Relaxed structures: NiSi2

One point defect at a time was put into strained NiSi2: Si vacancy; Ni-on-Si antisite; C interstitial. The perfect cell has 24 atoms. Its lattice was held, and the atoms relaxed.

NiSi2 (I4/mcm), under +0.8% of biaxial strain in the (001) plane, relaxed in PBEsol:
{"group": "I4/mcm", "cell": {"a": 5.552, "c": 4.809}, "sites": [["Ni", "4a", 0, 0, 0.25], ["Si", "8h", 0.1553, 0.3447, 0]]}

A neutral Si vacancy in NiSi2 (I4/mcm), under +0.8% of biaxial strain in the (001) plane, 24-atom cell, relaxed in PBEsol:
{"group": "Imm2", "cell": {"a": 7.851, "b": 9.617, "c": 7.851}, "sites": [["Ni", "8e", 0.2362, 0.3717, 0.7592], ["Ni", "8e", 0.2477, 0.3754, 0.2436], ["Si", "2a", 0, 0, 0.8316], ["Si", "2b", 0, 0.5, 0.16], ["Si", "2b", 0, 0.5, 0.8547], ["Si", "4c", 0.1537, 0, 0.4902], ["Si", "4c", 0.161, 0.5, 0.5066], ["Si", "4d", 0, 0.2347, 0.3381], ["Si", "4d", 0, 0.2498, 0.649], ["Si", "8e", 0.1531, 0.2305, 0.0049]]}

A neutral Ni-on-Si antisite in NiSi2 (I4/mcm), under +0.8% of biaxial strain in the (001) plane, 24-atom cell, relaxed in PBEsol:
{"group": "Imm2", "cell": {"a": 7.851, "b": 9.617, "c": 7.851}, "sites": [["Ni", "2a", 0, 0, 0.1285], ["Ni", "8e", 0.2379, 0.3723, 0.7591], ["Ni", "8e", 0.2474, 0.3752, 0.2456], ["Si", "2a", 0, 0, 0.8365], ["Si", "2b", 0, 0.5, 0.1594], ["Si", "2b", 0, 0.5, 0.8529], ["Si", "4c", 0.1546, 0, 0.4926], ["Si", "4c", 0.1644, 0.5, 0.5062], ["Si", "4d", 0, 0.2352, 0.3395], ["Si", "4d", 0, 0.2498, 0.6515], ["Si", "8e", 0.1527, 0.2317, 0.006]]}

A neutral C interstitial in NiSi2 (I4/mcm), under +0.8% of biaxial strain in the (001) plane, 24-atom cell, relaxed in PBEsol:
{"group": "I-4m2", "cell": {"a": 7.851, "c": 9.617}, "sites": [["C", "2a", 0, 0, 0], ["Ni", "8g", 0.2242, 0.2242, 0.5], ["Ni", "8h", 0.2492, 0.2508, 0.25], ["Si", "8i", 0, 0.1498, 0.6476], ["Si", "8i", 0, 0.1963, 0.1088], ["Si", "8i", 0, 0.3429, 0.3729], ["Si", "8i", 0, 0.3475, 0.8747]]}
